Relaxed structures: SiC

In SiC, every Si atom was replaced by Ta or Pb. Each began in the structure of SiC, and the atoms and the lattice relaxed within its symmetry.

TaC (R-3m), unstable to distortion according to a learned potential, relaxed in LDA (VASP):
{"group": "R-3m", "cell": {"a": 3.111, "c": 18.803}, "sites": [["C", "6c", 0, 0, 0.0381], ["Ta", "6c", 0, 0, 0.4314]]}

PbC (R-3m), unstable to distortion according to a learned potential, relaxed in LDA (VASP):
{"group": "R-3m", "cell": {"a": 3.536, "c": 22.438}, "sites": [["C", "6c", 0, 0, 0.029], ["Pb", "6c", 0, 0, 0.423]]}
